Relaxed structures: Al4C3

In Al4C3, one Al atom in 16 (site 2 of 2) was replaced by Li, Mn or Cu. All runs used one cell of 28 atoms, in which the atoms and the lattice relaxed.

Al4C3 (R-3m), relaxed in GAM (VASP):
{"group": "R-3m", "cell": {"a": 3.339, "c": 24.81}, "sites": [["Al", "6c", 0, 0, 0.1304], ["Al", "6c", 0, 0, 0.2936], ["C", "3a", 0, 0, 0], ["C", "6c", 0, 0, 0.2169]]}

Li substituting for Al (site 2 of 2) in Al4C3 (R-3m), 1 in 16, spin-polarized, relaxed in r2SCAN (VASP):
{"group": "R3m", "cell": {"a": 6.69, "c": 24.851}, "sites": [["Al", "3a", 0, 0, 0.3747], ["Al", "3a", 0, 0, 0.6285], ["Al", "3a", 0, 0, 0.7921], ["Al", "9b", 0.0005, 0.5003, 0.3698], ["Al", "9b", 0.0142, 0.5071, 0.7971], ["Al", "9b", 0.1674, 0.3347, 0.963], ["Al", "9b", 0.1702, 0.3405, 0.5373], ["C", "3a", 0, 0, 0.2895], ["C", "3a", 0, 0, 0.5002], ["C", "3a", 0, 0, 0.7139], ["C", "9b", 0.0031, 0.5015, 0.718], ["C", "9b", 0.0137, 0.5069, 0.497], ["C", "9b", 0.1675, 0.3349, 0.6159], ["Li", "3a", 0, 0, 0.2071]]}

Li substituting for Al (site 2 of 2) in Al4C3 (R-3m), 1 in 16, spin-polarized, relaxed in PBEsol (VASP):
{"group": "R3m", "cell": {"a": 6.697, "c": 24.903}, "sites": [["Al", "3a", 0, 0, 0.1281], ["Al", "3a", 0, 0, 0.292], ["Al", "3a", 0, 0, 0.8737], ["Al", "9b", 0, 0.5, 0.8701], ["Al", "9b", 0.0143, 0.5072, 0.2971], ["Al", "9b", 0.1678, 0.3357, 0.4625], ["Al", "9b", 0.1703, 0.3406, 0.0374], ["C", "3a", 0, 0, 0.0005], ["C", "3a", 0, 0, 0.2137], ["C", "3a", 0, 0, 0.7894], ["C", "9b", 0.003, 0.5015, 0.2181], ["C", "9b", 0.0139, 0.5069, 0.9971], ["C", "9b", 0.1676, 0.3351, 0.1161], ["Li", "3a", 0, 0, 0.7075]]}

Li substituting for Al (site 2 of 2) in Al4C3 (R-3m), 1 in 16, spin-polarized, relaxed in GAM (VASP):
{"group": "R3m", "cell": {"a": 6.697, "c": 24.813}, "sites": [["Al", "3a", 0, 0, 0.1285], ["Al", "3a", 0, 0, 0.2925], ["Al", "3a", 0, 0, 0.8742], ["Al", "9b", 0.0011, 0.5005, 0.8698], ["Al", "9b", 0.0129, 0.5064, 0.2969], ["Al", "9b", 0.1672, 0.3343, 0.4639], ["Al", "9b", 0.1709, 0.3418, 0.0368], ["C", "3a", 0, 0, 0.2142], ["C", "3a", 0, 0, 0.7897], ["C", "3a", 0, 0, 0.9998], ["C", "9b", 0.0033, 0.5017, 0.2182], ["C", "9b", 0.0121, 0.506, 0.9968], ["C", "9b", 0.1675, 0.335, 0.1153], ["Li", "3a", 0, 0, 0.7077]]}

Mn substituting for Al (site 2 of 2) in Al4C3 (R-3m), 1 in 16, spin-polarized, relaxed in r2SCAN (VASP):
{"group": "R3m", "cell": {"a": 6.692, "c": 24.892}, "sites": [["Al", "3a", 0, 0, 0.2069], ["Al", "3a", 0, 0, 0.3703], ["Al", "3a", 0, 0, 0.6285], ["Al", "9b", 0.0017, 0.5009, 0.7942], ["Al", "9b", 0.1669, 0.3337, 0.9633], ["Al", "9b", 0.1674, 0.3349, 0.7031], ["Al", "9b", 0.1678, 0.3356, 0.5388], ["C", "3a", 0, 0, 0.2842], ["C", "3a", 0, 0, 0.4999], ["C", "3a", 0, 0, 0.715], ["C", "9b", 0.0005, 0.5002, 0.7168], ["C", "9b", 0.1671, 0.3342, 0.6162], ["C", "9b", 0.1707, 0.3415, 0.8347], ["Mn", "3a", 0, 0, 0.794]]}

Mn substituting for Al (site 2 of 2) in Al4C3 (R-3m), 1 in 16, spin-polarized, relaxed in PBEsol (VASP):
{"group": "R3m", "cell": {"a": 6.694, "c": 24.867}, "sites": [["Al", "3a", 0, 0, 0.3716], ["Al", "3a", 0, 0, 0.6297], ["Al", "3a", 0, 0, 0.7935], ["Al", "9b", 0.0002, 0.5001, 0.3702], ["Al", "9b", 0.0013, 0.5007, 0.6294], ["Al", "9b", 0.0028, 0.5014, 0.7946], ["Al", "9b", 0.1667, 0.3334, 0.5395], ["C", "3a", 0, 0, 0.2826], ["C", "3a", 0, 0, 0.5001], ["C", "3a", 0, 0, 0.7161], ["C", "9b", 0.0005, 0.5003, 0.7169], ["C", "9b", 0.0052, 0.5026, 0.4997], ["C", "9b", 0.1667, 0.3334, 0.6169], ["Mn", "3a", 0, 0, 0.2049]]}

Mn substituting for Al (site 2 of 2) in Al4C3 (R-3m), 1 in 16, spin-polarized, relaxed in GAM (VASP):
{"group": "R3m", "cell": {"a": 6.704, "c": 24.825}, "sites": [["Al", "3a", 0, 0, 0.207], ["Al", "3a", 0, 0, 0.3701], ["Al", "3a", 0, 0, 0.6286], ["Al", "9b", 0.0029, 0.5014, 0.7946], ["Al", "9b", 0.167, 0.3341, 0.9634], ["Al", "9b", 0.1678, 0.3356, 0.7025], ["Al", "9b", 0.168, 0.336, 0.5385], ["C", "3a", 0, 0, 0.2842], ["C", "3a", 0, 0, 0.5], ["C", "3a", 0, 0, 0.7146], ["C", "9b", 0.0004, 0.5002, 0.7172], ["C", "9b", 0.1673, 0.3346, 0.6158], ["C", "9b", 0.1716, 0.3433, 0.8352], ["Mn", "3a", 0, 0, 0.7939]]}

Cu substituting for Al (site 2 of 2) in Al4C3 (R-3m), 1 in 16, spin-polarized, relaxed in r2SCAN (VASP):
{"group": "R3m", "cell": {"a": 6.692, "c": 24.76}, "sites": [["Al", "3a", 0, 0, 0.2075], ["Al", "3a", 0, 0, 0.3712], ["Al", "3a", 0, 0, 0.6274], ["Al", "9b", 0.0041, 0.5021, 0.795], ["Al", "9b", 0.1667, 0.3334, 0.9633], ["Al", "9b", 0.1667, 0.3334, 0.7038], ["Al", "9b", 0.1715, 0.343, 0.5369], ["C", "3a", 0, 0, 0.2853], ["C", "3a", 0, 0, 0.4993], ["C", "3a", 0, 0, 0.7145], ["C", "9b", 0.0011, 0.5006, 0.7169], ["C", "9b", 0.1676, 0.3352, 0.6156], ["C", "9b", 0.1731, 0.3462, 0.8353], ["Cu", "3a", 0, 0, 0.7941]]}

Cu substituting for Al (site 2 of 2) in Al4C3 (R-3m), 1 in 16, spin-polarized, relaxed in PBEsol (VASP):
{"group": "R3m", "cell": {"a": 6.698, "c": 24.788}, "sites": [["Al", "3a", 0, 0, 0.3725], ["Al", "3a", 0, 0, 0.6285], ["Al", "3a", 0, 0, 0.7926], ["Al", "9b", 0.0101, 0.5051, 0.7965], ["Al", "9b", 0.1667, 0.3333, 0.7035], ["Al", "9b", 0.1668, 0.3337, 0.9624], ["Al", "9b", 0.1687, 0.3374, 0.5384], ["C", "3a", 0, 0, 0.2851], ["C", "3a", 0, 0, 0.5007], ["C", "3a", 0, 0, 0.7147], ["C", "9b", 0.0018, 0.5009, 0.7177], ["C", "9b", 0.0124, 0.5062, 0.4983], ["C", "9b", 0.1672, 0.3344, 0.6166], ["Cu", "3a", 0, 0, 0.2055]]}

Cu substituting for Al (site 2 of 2) in Al4C3 (R-3m), 1 in 16, spin-polarized, relaxed in GAM (VASP):
{"group": "R3m", "cell": {"a": 6.707, "c": 24.706}, "sites": [["Al", "3a", 0, 0, 0.3727], ["Al", "3a", 0, 0, 0.6288], ["Al", "3a", 0, 0, 0.7926], ["Al", "9b", 0, 0.5, 0.6303], ["Al", "9b", 0.0004, 0.5002, 0.3699], ["Al", "9b", 0.012, 0.506, 0.7968], ["Al", "9b", 0.169, 0.3381, 0.5377], ["C", "3a", 0, 0, 0.2863], ["C", "3a", 0, 0, 0.5005], ["C", "3a", 0, 0, 0.7147], ["C", "9b", 0.0022, 0.5011, 0.7182], ["C", "9b", 0.0165, 0.5082, 0.4975], ["C", "9b", 0.1674, 0.3347, 0.616], ["Cu", "3a", 0, 0, 0.205]]}
